Relaxed structures: Na4Mn4PAs3

Biaxial strain was applied to Na4Mn4PAs3 in the (100) plane. Positive strain is tensile. The atoms and the rest of the lattice relaxed, so that the only stress is the imposed one.

Na4Mn4PAs3 (P4mm), -0.8% biaxial strain in the (100) plane, spin-polarized, relaxed in PBEsol (VASP):
{"group": "Pmm2", "cell": {"a": 3.961, "b": 4.007, "c": 13.838}, "sites": [["As", "1a", 0, 0, 0.604], ["As", "1d", 0.5, 0.5, 0.3934], ["As", "1d", 0.5, 0.5, 0.9004], ["Mn", "1b", 0, 0.5, 0.0059], ["Mn", "1b", 0, 0.5, 0.4993], ["Mn", "1c", 0.5, 0, 0.0046], ["Mn", "1c", 0.5, 0, 0.498], ["Na", "1a", 0, 0, 0.3171], ["Na", "1a", 0, 0, 0.8258], ["Na", "1d", 0.5, 0.5, 0.1755], ["Na", "1d", 0.5, 0.5, 0.6787], ["P", "1a", 0, 0, 0.0974]]}

Na4Mn4PAs3 (P4mm), +0.8% biaxial strain in the (100) plane, spin-polarized, relaxed in PBEsol (VASP):
{"group": "Pmm2", "cell": {"a": 3.98, "b": 4.025, "c": 14.061}, "sites": [["As", "1a", 0, 0, 0.3975], ["As", "1d", 0.5, 0.5, 0.0982], ["As", "1d", 0.5, 0.5, 0.6055], ["Mn", "1b", 0, 0.5, 0.5009], ["Mn", "1b", 0, 0.5, 0.9941], ["Mn", "1c", 0.5, 0, 0.5022], ["Mn", "1c", 0.5, 0, 0.9954], ["Na", "1a", 0, 0, 0.1734], ["Na", "1a", 0, 0, 0.6819], ["Na", "1d", 0.5, 0.5, 0.3221], ["Na", "1d", 0.5, 0.5, 0.8251], ["P", "1a", 0, 0, 0.9037]]}

Na4Mn4PAs3 (P4mm), +1.6% biaxial strain in the (100) plane, spin-polarized, relaxed in PBEsol (VASP):
{"group": "Pmm2", "cell": {"a": 3.969, "b": 4.057, "c": 14.172}, "sites": [["As", "1a", 0, 0, 0.3983], ["As", "1d", 0.5, 0.5, 0.0975], ["As", "1d", 0.5, 0.5, 0.6048], ["Mn", "1b", 0, 0.5, 0.5003], ["Mn", "1b", 0, 0.5, 0.9935], ["Mn", "1c", 0.5, 0, 0.5028], ["Mn", "1c", 0.5, 0, 0.9959], ["Na", "1a", 0, 0, 0.1729], ["Na", "1a", 0, 0, 0.6813], ["Na", "1d", 0.5, 0.5, 0.3228], ["Na", "1d", 0.5, 0.5, 0.8255], ["P", "1a", 0, 0, 0.9044]]}

Na4Mn4PAs3 (P4mm), +1.6% biaxial strain in the (100) plane, other dimensions held, spin-polarized, relaxed in PBEsol (VASP):
{"group": "Pmm2", "cell": {"a": 3.993, "b": 4.057, "c": 14.172}, "sites": [["As", "1a", 0, 0, 0.3985], ["As", "1d", 0.5, 0.5, 0.0973], ["As", "1d", 0.5, 0.5, 0.6045], ["Mn", "1b", 0, 0.5, 0.5007], ["Mn", "1b", 0, 0.5, 0.9939], ["Mn", "1c", 0.5, 0, 0.5024], ["Mn", "1c", 0.5, 0, 0.9957], ["Na", "1a", 0, 0, 0.1727], ["Na", "1a", 0, 0, 0.681], ["Na", "1d", 0.5, 0.5, 0.3229], ["Na", "1d", 0.5, 0.5, 0.8257], ["P", "1a", 0, 0, 0.9047]]}
